Relaxed structures: ScTiZr6

In ScTiZr6, every Sc atom was replaced by Mn, Y, La or Lu. Each began in the structure of ScTiZr6, and the atoms and the lattice relaxed within its symmetry.

MnTiZr6 (P-6m2), spin-polarized, relaxed in PBEsol (VASP):
{"group": "P-6m2", "cell": {"a": 6.205, "c": 4.927}, "sites": [["Mn", "1a", 0, 0, 0], ["Ti", "1d", "1/3", "2/3", 0.5], ["Zr", "3j", 0.0109, 0.5055, 0], ["Zr", "3k", 0.3226, 0.1613, 0.5]]}

YTiZr6 (P-6m2), relaxed in PBEsol (VASP):
{"group": "P-6m2", "cell": {"a": 6.402, "c": 5.074}, "sites": [["Ti", "1d", "1/3", "2/3", 0.5], ["Y", "1a", 0, 0, 0], ["Zr", "3j", 0.0066, 0.5033, 0], ["Zr", "3k", 0.3412, 0.1706, 0.5]]}

LaTiZr6 (P-6m2), relaxed in PBEsol (VASP):
{"group": "P-6m2", "cell": {"a": 6.377, "c": 5.172}, "sites": [["La", "1a", 0, 0, 0], ["Ti", "1d", "1/3", "2/3", 0.5], ["Zr", "3j", 0.0045, 0.5023, 0], ["Zr", "3k", 0.3471, 0.1736, 0.5]]}

LuTiZr6 (P-6m2), relaxed in PBEsol (VASP):
{"group": "P-6m2", "cell": {"a": 6.372, "c": 5.051}, "sites": [["Lu", "1a", 0, 0, 0], ["Ti", "1d", "1/3", "2/3", 0.5], ["Zr", "3j", 0.007, 0.5035, 0], ["Zr", "3k", 0.3376, 0.1688, 0.5]]}

YTiZr6 (P-6m2), held on the lattice of ScTiZr6, relaxed in r2SCAN (VASP):
{"group": "P-6m2", "cell": {"a": 6.436, "c": 5.069}, "sites": [["Ti", "1d", "1/3", "2/3", 0.5], ["Y", "1a", 0, 0, 0], ["Zr", "3j", 0.0068, 0.5034, 0], ["Zr", "3k", 0.3409, 0.1704, 0.5]]}

YTiZr6 (P-6m2), held on the lattice of ScTiZr6, relaxed in PBEsol (VASP):
{"group": "P-6m2", "cell": {"a": 6.323, "c": 5.024}, "sites": [["Ti", "1d", "1/3", "2/3", 0.5], ["Y", "1a", 0, 0, 0], ["Zr", "3j", 0.0064, 0.5032, 0], ["Zr", "3k", 0.3404, 0.1702, 0.5]]}
